Tetragonal Hf3NbRu2 from first principles

This crystal was derived from Ta2Ru (P4/mmm) by replacing Ta by Hf, then replacing 25% of the Hf by Nb in an ordered pattern.

PBEsol: plane-wave DFT, gave the structure
HISS: hybrid DFT, relaxed for itself
MACE-MPA-0: machine-learned potential, relaxed for itself
r2SCAN: meta-GGA DFT, relaxed for itself

Computing times, on virtual CPUs of a shared AMD EPYC server
Method | k-points | One run
PBEsol | 6×6×6 | 73 s on 1 CPU
r2SCAN | 6×6×6 | 90 s on 1 CPU
HISS | 6×6×6 | 2.9 min on 12 CPUs
MACE-MPA-0 | n/a | under 1 s on 1 CPU
One run is the wall time to compute the 12-atom cell from scratch, at fixed geometry with those k-points, plus any analysis of its bands, orbitals and charges, which differs between methods.

HISS tends to make a metal's bands too wide and its moments too large, so a GGA is often nearer to measurement. HISS is a doubly range-separated hybrid on PBE, with exact exchange only at middle range. The density of states is a broadened average over interpolated bands, and can be 20% or more from the value at the Fermi level itself.

The crystal is tetragonal (I-4m2). Its primitive cell in fractional coordinates:
a, b, c = 4.515, 4.515, 10.811 Å; α, β, γ = 102.05°, 102.05°, 90°
Ru 0.0752 0.5752 0.1504
Ru 0.5761 0.0761 0.1521
Ru 0.4248 0.9248 0.8496
Ru 0.9239 0.4239 0.8479
Nb 0 0 0
Nb 0.25 0.75 0.5
Hf 0.5 0.5 0
Hf 0.75 0.25 0.5
Hf 0.1548 0.1548 0.3095
Hf 0.6553 0.6553 0.3105
Hf 0.3447 0.3447 0.6895
Hf 0.8452 0.8452 0.6905

Property | PBEsol | HISS | MACE-MPA-0 | r2SCAN
Formation energy (eV/atom) | −0.388 | n/a | −0.402 | −0.445
Volume per atom (Å³) | 17.55 | 18.02 | 18.18 | 17.99
Bulk modulus (GPa) | 176 | n/a | 164 | 171
Density of states within 0.4 eV of E_F (states/eV per atom) | 0.71 | 0.45 | n/a | 0.65
Shear modulus (GPa) | 77 | n/a | 56 | 80
Debye temperature from elasticity (K) | 311 | n/a | 268 | 317

It has no band gap in PBEsol, and the states at the Fermi level are mainly Hf d and Ru d. It has none in HISS either.

At 0 K, PBEsol finds no imaginary vibration at the zone centre.